Computed properties of PdNiCuSn (Pmmm)

The starting structure is that of Pd2CuSn (P4/mmm), with 1/2 of the Pd replaced by Ni in one ordered arrangement.

We optimised the atoms and lattice with plane-wave r2SCAN in our DFT code, keeping the symmetry. For comparison we relaxed it with the hybrid HSE06 (our DFT code), PBEsol (our DFT code) and the machine-learned potential MACE-MPA-0.

Computing times, on virtual CPUs of a shared AMD EPYC server
Method | k-points | One run
r2SCAN (our DFT code) | 10×10×9 | 70 s on 1 CPU
r2SCAN (VASP) | 10×10×9 | not given
PBEsol (our DFT code) | 10×10×9 | 30 s on 1 CPU
r2SCAN (our DFT code, second run) | 10×10×9 | 31 s on 1 CPU
r2SCAN-L (VASP) | 10×10×9 | not given
HSE06 (our DFT code) | 8×8×7 | 64 s on 2 CPUs
MACE-MPA-0 | n/a | under 1 s on 1 CPU
One run is the wall time to compute the 4-atom cell from scratch, at fixed geometry with those k-points, plus any analysis of its bands, orbitals and charges, which differs between methods.

The properties listed below are for a state with no moment on Ni. The Fermi velocity is from interpolated bands, which at times puts it 10 to 20% too low. HSE06 tends to make a metal's bands too wide and its moments too large, so a GGA is often nearer to measurement. The density of states is a broadened average over interpolated bands, and can be 20% or more from the value at the Fermi level itself.

The crystal is orthorhombic (Pmmm). Its primitive cell in POSCAR format:
PdNiCuSn
1.0
0 -3.777 0
0 0 3.7638
-3.9889 0 0
Ni Cu Pd Sn
1 1 1 1
Direct
0.5 0.5 0
0 0.5 0.5
0.5 0 0.5
0 0 0

At 0 K, r2SCAN finds no imaginary vibration at the zone centre.

Property | r2SCAN | HSE06 | PBEsol | MACE-MPA-0
Formation energy (eV/atom) | −0.193 | −0.316 | −0.257 | −0.234
Volume per atom (Å³) | 14.18 | 14.26 | 13.96 | 14.55
Bulk modulus (GPa) | n/a | 152 | 169 | 136
Density of states at E_F (states/eV per atom) | 0.41 | 0.31 | 0.43 | n/a
Shear modulus (GPa) | n/a | 56 | 60 | 55
Debye temperature from elasticity (K) | n/a | 324 | 334 | 321
Highest phonon at Γ (cm⁻¹) | 226 | 224 | 232 | 205
Mean Fermi velocity (10⁵ m/s) | 6.2 | 7.9 | 5.9 | n/a

It has no band gap in r2SCAN. It has none in HSE06 either.